Crystal record: ZrPdAgSn (F-43m)

This crystal was derived from ScPdCuSn (F-43m) by replacing Sc by Zr, then replacing Cu by Ag.

Method
Structure relaxed by r2SCAN in our DFT code. Relaxed separately: the hybrid HSE06 (our DFT code) and PBEsol (our DFT code).

Computing times, on virtual CPUs of a shared AMD EPYC server
Method | k-points | One run
r2SCAN (our DFT code) | 11×11×11 | 32 s on 1 CPU
r2SCAN (VASP) | 11×11×11 | not given
PBEsol (our DFT code) | 11×11×11 | 21 s on 1 CPU
MS2 (GPAW) | 11×11×11 | not given
HSE06 (our DFT code) | 9×9×9 | 32 s on 6 CPUs
HSE12s (our DFT code) | 9×9×9 | 33 s on 6 CPUs
RPA@r2SCAN (VASP) | n/a | not given
PBEsol+DMFT (w2dynamics) | 16×16×16 | not given
One run is the wall time to compute the 4-atom cell from scratch, at fixed geometry with those k-points, plus any analysis of its bands, orbitals and charges, which differs between methods. The RPA's time for a cell covers about twenty starts of its program, on the primitive cell and several k-meshes, which count as one run. DMFT's k-points and times are for primitive cells, which can have fewer atoms, and one run covers its bands and all the iterations of its loop.

A machine-learned potential finds that this structure, once disturbed, distorts and gains at least 10 meV per atom. HSE06 tends to make a metal's bands too wide and its moments too large, so a GGA is often nearer to measurement. The density of states is a broadened average over interpolated bands, and can be 20% or more from the value at the Fermi level itself.

Structure
data_ZrPdAgSn
_symmetry_space_group_name_H-M 'F-43m'
_symmetry_Int_Tables_number 216
_cell_length_a 6.684
_cell_length_b 6.684
_cell_length_c 6.684
_cell_angle_alpha 90
_cell_angle_beta 90
_cell_angle_gamma 90
loop_
_atom_site_label
_atom_site_fract_x
_atom_site_fract_y
_atom_site_fract_z
Zr1 0 0 0
Ag1 0.25 0.25 0.75
Pd1 0.25 0.25 0.25
Sn1 0 0 0.5

Stability
At 0 K, r2SCAN finds no imaginary vibration at the zone centre, though PBEsol finds almost no stiffness against one strain. The RPA's numerical error is about 5 meV per atom in a crystal with a clear gap and 15 in one without, or at times three times that, so it doesn't resolve smaller differences. In RPA@r2SCAN (VASP), at the r2SCAN geometry, this crystal's formation energy from the elements is −0.465 eV/atom.

Properties
Property | r2SCAN | HSE06 | PBEsol
Formation energy (eV/atom) | −0.413 | −0.509 | −0.459
Volume per atom (Å³) | 18.66 | 18.61 | 18.23
Bulk modulus (GPa) | n/a | 133 | n/a
Density of states at E_F (states/eV per atom) | 0.36 | 0.31 | 0.38
Shear modulus (GPa) | n/a | 24 | n/a
Highest phonon at Γ (cm⁻¹) | 153 | 158 | 154

It has no band gap in r2SCAN. It has none in HSE06 or HSE12s either. Dynamical mean-field theory (PBEsol+DMFT in w2dynamics; U = 5.1 eV and J = 0.7 eV on Pd d) describes the paramagnet at 600 K. Such results depend on U and J. The paramagnet is a Fermi liquid. It has a mass enhancement of 1.0 and no large unscreened d moment.